SrCaNI (R-3m)

The starting structure is a calculated one, made by putting other elements into a structure from the Materials Project or the Crystallography Open Database and relaxing it with the learned potential PET-OMat.

We optimised the atoms and lattice with plane-wave HSE06 in our DFT code, keeping the symmetry. For comparison we relaxed it with r2SCAN (our DFT code), the machine-learned potential PET-OMAD-S+D3(BJ) and revTPSS (VASP).

Computing times, on virtual CPUs of a shared Intel Xeon server
Method | k-points | One run
HSE06 (our DFT code) | 4×4×4 | 1.8 min on 2 CPUs
r2SCAN (our DFT code) | 7×7×7 | 1.9 min on 1 CPU
revTPSS (VASP) | 7×7×7 | not given
SCAN+rVV10 (VASP) | 7×7×7 | not given
DD-r2SCANH (VASP) | 4×4×4 | not given
PET-OMAD-S+D3(BJ) | n/a | under 1 s on 1 CPU
One run is the wall time to compute the 8-atom cell from scratch, at fixed geometry with those k-points, plus any analysis of its bands, orbitals and charges, which differs between methods. One run of DD-r2SCANH (VASP) leaves out the run for its permittivity. Semilocal runs correct the energies, forces and stresses of HSE06 (our DFT code) for a coarse k-mesh, and a single run's time leaves them out.

Spin-orbit coupling is left out of the properties listed below, though the crystal holds I. The formation energy's elemental references include the I2 molecule. The HSE06 k-mesh is coarse, which can put its gap about 0.05 eV off.

The crystal is trigonal (R-3m). Its primitive cell in POSCAR format:
SrCaNI
1.0
-3.8962 0 0
1.9481 -3.3742 0
1.9481 1.1247 15.0809
N Ca Sr I
2 2 2 2
Direct
0.5071 0.2536 0.7607
0.4929 0.7464 0.2393
0.7741 0.3871 0.1612
0.2259 0.6129 0.8388
0.2183 0.1091 0.3274
0.7817 0.8909 0.6726
0 0 0
0 0.5 0.5

Sr has 3 I at 3.44 and 3 N at 2.61 Å; Ca has 3 I at 3.31 and 3 N at 2.54 Å.

At 0 K, HSE06 finds no imaginary vibration at the zone centre.

Property | HSE06 | r2SCAN | PET-OMAD-S+D3(BJ) | revTPSS
Band gap (eV) | 3.11 | 2.50 | n/a | 2.14
Formation energy (eV/atom) | −1.198 | −1.389 | −1.477 | −1.239
Volume per atom (Å³) | 24.78 | 24.84 | 22.91 | 24.90
Bulk modulus (GPa) | n/a | n/a | 56 | n/a
Harmonic-mean electron mass (m_e) | n/a | 0.534 | n/a | n/a
Shear modulus (GPa) | n/a | n/a | 36 | n/a